Relaxed structures: Ca2TaPt4Si3

In Ca2TaPt4Si3, every Ca atom was replaced by Mg, Sr, Ba or La. Each began in the structure of Ca2TaPt4Si3, and the atoms and the lattice relaxed within its symmetry.

Ca2TaPt4Si3 (P-4m2), relaxed in optB88-vdW (VASP):
{"group": "P-4m2", "cell": {"a": 4.16, "c": 10.6}, "sites": [["Ca", "2g", 0, 0.5, 0.2624], ["Pt", "1c", 0.5, 0.5, 0.5], ["Pt", "1d", 0, 0, 0.5], ["Pt", "2g", 0, 0.5, 0.8566], ["Si", "1b", 0.5, 0.5, 0], ["Si", "2g", 0, 0.5, 0.631], ["Ta", "1a", 0, 0, 0]]}

Ca2TaPt4Si3 (P-4m2), relaxed in vdW-DF3-opt2 (Quantum ESPRESSO):
{"group": "P-4m2", "cell": {"a": 4.121, "c": 10.603}, "sites": [["Ca", "2g", 0, 0.5, 0.2623], ["Pt", "1c", 0.5, 0.5, 0.5], ["Pt", "1d", 0, 0, 0.5], ["Pt", "2g", 0, 0.5, 0.8564], ["Si", "1b", 0.5, 0.5, 0], ["Si", "2g", 0, 0.5, 0.6316], ["Ta", "1a", 0, 0, 0]]}

Ca2TaPt4Si3 (P-4m2), relaxed in r2SCAN+SOC (our DFT code):
{"group": "P-4m2", "cell": {"a": 4.131, "c": 10.524}, "sites": [["Ca", "2g", 0, 0.5, 0.2616], ["Pt", "1c", 0.5, 0.5, 0.5], ["Pt", "1d", 0, 0, 0.5], ["Pt", "2g", 0, 0.5, 0.858], ["Si", "1b", 0.5, 0.5, 0], ["Si", "2g", 0, 0.5, 0.6317], ["Ta", "1a", 0, 0, 0]]}

Mg2TaPt4Si3 (P-4m2), relaxed in PBEsol (our DFT code):
{"group": "P-4m2", "cell": {"a": 3.937, "c": 10.793}, "sites": [["Mg", "2g", 0, 0.5, 0.2525], ["Pt", "1c", 0.5, 0.5, 0.5], ["Pt", "1d", 0, 0, 0.5], ["Pt", "2g", 0, 0.5, 0.8489], ["Si", "1b", 0.5, 0.5, 0], ["Si", "2g", 0, 0.5, 0.6357], ["Ta", "1a", 0, 0, 0]]}

Mg2TaPt4Si3 (P-4m2), relaxed in r2SCAN+SOC (our DFT code):
{"group": "P-4m2", "cell": {"a": 3.958, "c": 10.76}, "sites": [["Mg", "2g", 0, 0.5, 0.254], ["Pt", "1c", 0.5, 0.5, 0.5], ["Pt", "1d", 0, 0, 0.5], ["Pt", "2g", 0, 0.5, 0.8497], ["Si", "1b", 0.5, 0.5, 0], ["Si", "2g", 0, 0.5, 0.6358], ["Ta", "1a", 0, 0, 0]]}

Mg2TaPt4Si3 (P-4m2), relaxed in HSE06 (our DFT code):
{"group": "P-4m2", "cell": {"a": 3.943, "c": 10.8}, "sites": [["Mg", "2g", 0, 0.5, 0.254], ["Pt", "1c", 0.5, 0.5, 0.5], ["Pt", "1d", 0, 0, 0.5], ["Pt", "2g", 0, 0.5, 0.8491], ["Si", "1b", 0.5, 0.5, 0], ["Si", "2g", 0, 0.5, 0.6362], ["Ta", "1a", 0, 0, 0]]}

Sr2TaPt4Si3 (P-4m2), relaxed in PBEsol (our DFT code):
{"group": "P-4m2", "cell": {"a": 4.288, "c": 10.136}, "sites": [["Pt", "1c", 0.5, 0.5, 0.5], ["Pt", "1d", 0, 0, 0.5], ["Pt", "2g", 0, 0.5, 0.8634], ["Si", "1b", 0.5, 0.5, 0], ["Si", "2g", 0, 0.5, 0.6241], ["Sr", "2g", 0, 0.5, 0.2563], ["Ta", "1a", 0, 0, 0]]}

Sr2TaPt4Si3 (P-4m2), relaxed in r2SCAN+SOC (our DFT code):
{"group": "P-4m2", "cell": {"a": 4.327, "c": 10.115}, "sites": [["Pt", "1c", 0.5, 0.5, 0.5], ["Pt", "1d", 0, 0, 0.5], ["Pt", "2g", 0, 0.5, 0.8644], ["Si", "1b", 0.5, 0.5, 0], ["Si", "2g", 0, 0.5, 0.6233], ["Sr", "2g", 0, 0.5, 0.2566], ["Ta", "1a", 0, 0, 0]]}

Sr2TaPt4Si3 (P-4m2), relaxed in HSE06 (our DFT code):
{"group": "P-4m2", "cell": {"a": 4.353, "c": 9.977}, "sites": [["Pt", "1c", 0.5, 0.5, 0.5], ["Pt", "1d", 0, 0, 0.5], ["Pt", "2g", 0, 0.5, 0.8638], ["Si", "1b", 0.5, 0.5, 0], ["Si", "2g", 0, 0.5, 0.6214], ["Sr", "2g", 0, 0.5, 0.2556], ["Ta", "1a", 0, 0, 0]]}

Ba2TaPt4Si3 (P-4m2), relaxed in PBEsol (our DFT code):
{"group": "P-4m2", "cell": {"a": 4.398, "c": 10.125}, "sites": [["Ba", "2g", 0, 0.5, 0.2537], ["Pt", "1c", 0.5, 0.5, 0.5], ["Pt", "1d", 0, 0, 0.5], ["Pt", "2g", 0, 0.5, 0.8687], ["Si", "1b", 0.5, 0.5, 0], ["Si", "2g", 0, 0.5, 0.6197], ["Ta", "1a", 0, 0, 0]]}

Ba2TaPt4Si3 (P-4m2), relaxed in r2SCAN+SOC (our DFT code):
{"group": "P-4m2", "cell": {"a": 4.427, "c": 10.24}, "sites": [["Ba", "2g", 0, 0.5, 0.2538], ["Pt", "1c", 0.5, 0.5, 0.5], ["Pt", "1d", 0, 0, 0.5], ["Pt", "2g", 0, 0.5, 0.8705], ["Si", "1b", 0.5, 0.5, 0], ["Si", "2g", 0, 0.5, 0.6182], ["Ta", "1a", 0, 0, 0]]}

Ba2TaPt4Si3 (P-4m2), relaxed in HSE06 (our DFT code):
{"group": "P-4m2", "cell": {"a": 4.435, "c": 10.128}, "sites": [["Ba", "2g", 0, 0.5, 0.2532], ["Pt", "1c", 0.5, 0.5, 0.5], ["Pt", "1d", 0, 0, 0.5], ["Pt", "2g", 0, 0.5, 0.8691], ["Si", "1b", 0.5, 0.5, 0], ["Si", "2g", 0, 0.5, 0.6179], ["Ta", "1a", 0, 0, 0]]}

La2TaPt4Si3 (P-4m2), relaxed in PBEsol (our DFT code):
{"group": "P-4m2", "cell": {"a": 4.282, "c": 10.134}, "sites": [["La", "2g", 0, 0.5, 0.2545], ["Pt", "1c", 0.5, 0.5, 0.5], ["Pt", "1d", 0, 0, 0.5], ["Pt", "2g", 0, 0.5, 0.8653], ["Si", "1b", 0.5, 0.5, 0], ["Si", "2g", 0, 0.5, 0.6261], ["Ta", "1a", 0, 0, 0]]}

La2TaPt4Si3 (P-4m2), relaxed in optB88-vdW (VASP):
{"group": "P-4m2", "cell": {"a": 4.347, "c": 10.21}, "sites": [["La", "2g", 0, 0.5, 0.2552], ["Pt", "1c", 0.5, 0.5, 0.5], ["Pt", "1d", 0, 0, 0.5], ["Pt", "2g", 0, 0.5, 0.8654], ["Si", "1b", 0.5, 0.5, 0], ["Si", "2g", 0, 0.5, 0.6256], ["Ta", "1a", 0, 0, 0]]}

La2TaPt4Si3 (P-4m2), relaxed in vdW-DF3-opt2 (Quantum ESPRESSO):
{"group": "P-4m2", "cell": {"a": 4.318, "c": 10.153}, "sites": [["La", "2g", 0, 0.5, 0.2549], ["Pt", "1c", 0.5, 0.5, 0.5], ["Pt", "1d", 0, 0, 0.5], ["Pt", "2g", 0, 0.5, 0.8654], ["Si", "1b", 0.5, 0.5, 0], ["Si", "2g", 0, 0.5, 0.6257], ["Ta", "1a", 0, 0, 0]]}

La2TaPt4Si3 (P-4m2), relaxed in r2SCAN+SOC (our DFT code):
{"group": "P-4m2", "cell": {"a": 4.307, "c": 10.205}, "sites": [["La", "2g", 0, 0.5, 0.2552], ["Pt", "1c", 0.5, 0.5, 0.5], ["Pt", "1d", 0, 0, 0.5], ["Pt", "2g", 0, 0.5, 0.8658], ["Si", "1b", 0.5, 0.5, 0], ["Si", "2g", 0, 0.5, 0.626], ["Ta", "1a", 0, 0, 0]]}

La2TaPt4Si3 (P-4m2), relaxed in HSE06 (our DFT code):
{"group": "P-4m2", "cell": {"a": 4.301, "c": 10.183}, "sites": [["La", "2g", 0, 0.5, 0.2549], ["Pt", "1c", 0.5, 0.5, 0.5], ["Pt", "1d", 0, 0, 0.5], ["Pt", "2g", 0, 0.5, 0.8657], ["Si", "1b", 0.5, 0.5, 0], ["Si", "2g", 0, 0.5, 0.6267], ["Ta", "1a", 0, 0, 0]]}

La2TaPt4Si3 (P-4m2), held on the lattice of Ca2TaPt4Si3, relaxed in r2SCAN (our DFT code):
{"group": "P-4m2", "cell": {"a": 4.136, "c": 10.532}, "sites": [["La", "2g", 0, 0.5, 0.2565], ["Pt", "1c", 0.5, 0.5, 0.5], ["Pt", "1d", 0, 0, 0.5], ["Pt", "2g", 0, 0.5, 0.8613], ["Si", "1b", 0.5, 0.5, 0], ["Si", "2g", 0, 0.5, 0.6301], ["Ta", "1a", 0, 0, 0]]}

La2TaPt4Si3 (P-4m2), held on the lattice of Ca2TaPt4Si3, relaxed in PBEsol (our DFT code):
{"group": "P-4m2", "cell": {"a": 4.087, "c": 10.605}, "sites": [["La", "2g", 0, 0.5, 0.2574], ["Pt", "1c", 0.5, 0.5, 0.5], ["Pt", "1d", 0, 0, 0.5], ["Pt", "2g", 0, 0.5, 0.86], ["Si", "1b", 0.5, 0.5, 0], ["Si", "2g", 0, 0.5, 0.6314], ["Ta", "1a", 0, 0, 0]]}

La2TaPt4Si3 (P-4m2), held on the lattice of Ca2TaPt4Si3, relaxed in r2SCAN+SOC (our DFT code):
{"group": "P-4m2", "cell": {"a": 4.131, "c": 10.523}, "sites": [["La", "2g", 0, 0.5, 0.2568], ["Pt", "1c", 0.5, 0.5, 0.5], ["Pt", "1d", 0, 0, 0.5], ["Pt", "2g", 0, 0.5, 0.8614], ["Si", "1b", 0.5, 0.5, 0], ["Si", "2g", 0, 0.5, 0.6305], ["Ta", "1a", 0, 0, 0]]}

La2TaPt4Si3 (P-4m2), held on the lattice of Ca2TaPt4Si3, relaxed in HSE06 (our DFT code):
{"group": "P-4m2", "cell": {"a": 4.078, "c": 10.738}, "sites": [["La", "2g", 0, 0.5, 0.2581], ["Pt", "1c", 0.5, 0.5, 0.5], ["Pt", "1d", 0, 0, 0.5], ["Pt", "2g", 0, 0.5, 0.8605], ["Si", "1b", 0.5, 0.5, 0], ["Si", "2g", 0, 0.5, 0.6331], ["Ta", "1a", 0, 0, 0]]}
